AlGa3O4 (P1)

This crystal was derived from GaO (Imm2) by replacing 25% of the Ga by Al in an ordered pattern.

Our DFT code relaxed the cell in r2SCAN, with our DFT code's soft PAW datasets, plane waves to 500 eV, Gaussian smearing of 0.02 eV. That geometry also served for the hybrid HSE06 (our DFT code) and the hybrid B3LYP (our DFT code). A copy was also relaxed with PBEsol (our DFT code).

Computing times, on virtual CPUs of a shared AMD EPYC server
Method | k-points | One run
r2SCAN (our DFT code) | 6×6×5 | 88 s on 1 CPU
PBEsol (our DFT code) | 6×6×5 | 52 s on 1 CPU
HSE06 (our DFT code) | 4×4×3 | 64 s on 1 CPU
B3LYP (our DFT code) | 4×4×3 | 70 s on 1 CPU
One run is the wall time to compute the 8-atom cell from scratch, at fixed geometry with those k-points, plus any analysis of its bands, orbitals and charges, which differs between methods.

B3LYP is a global hybrid with parameters that were fitted to molecules.

The crystal is triclinic (P1). Its primitive cell in POSCAR format:
AlGa3O4
1.0
-4.0937 1.5241 -2.4252
4.0978 1.5252 -2.431
0.0031 -3.0494 -4.8562
O Al Ga
4 1 3
Direct
0.9202 0.4222 0.1744
0.4227 0.9222 0.6702
0.9387 0.418 0.6683
0.4287 0.9078 0.1781
0.3341 0.6694 0.5023
0.8592 0.1462 0.0009
0.6415 0.363 0.5016
0.151 0.8473 0.0001

Al has 3 O at 1.78 Å; Ga has 3 O at 1.88 to 1.94 Å.

At 0 K, r2SCAN finds no imaginary vibration at the zone centre. Its r2SCAN energy of mixing from GaO and AlO in the Imm2 structure is −27 meV/atom.

Property | Method and value
Band gap (eV) | r2SCAN gives 2.51, HSE06 gives 3.18, PBEsol gives 1.83, B3LYP gives 3.52
Formation energy (eV/atom) | r2SCAN gives −1.972, PBEsol gives −1.820
Volume per atom (Å³) | r2SCAN gives 15.16, PBEsol gives 15.23
Mean static permittivity | r2SCAN gives 7.2, PBEsol gives 7.9
Bulk modulus (GPa) | PBEsol gives 80
Harmonic-mean electron mass (m_e) | r2SCAN gives 0.308, PBEsol gives 0.276

In r2SCAN the gap is nearly direct in this ordered cell; the valence edge is mainly O p and Ga p; the conduction edge is mainly Ga s and O s. VdW-DF2 in the program VASP disagrees on the volume per atom, giving 16.55 Å³. The cohesive energies that follow leave out zero-point motion and spin-orbit coupling. Auxiliary-field quantum Monte Carlo (AFQMC, in our DFT code with VASP) gives a cohesive energy of 4.93 ± 0.11 eV/atom at the r2SCAN geometry, while PBEsol gives 5.13, r2SCAN gives 4.88, Hartree-Fock gives 3.19 and the RPA on Hartree-Fock's orbitals gives 4.56.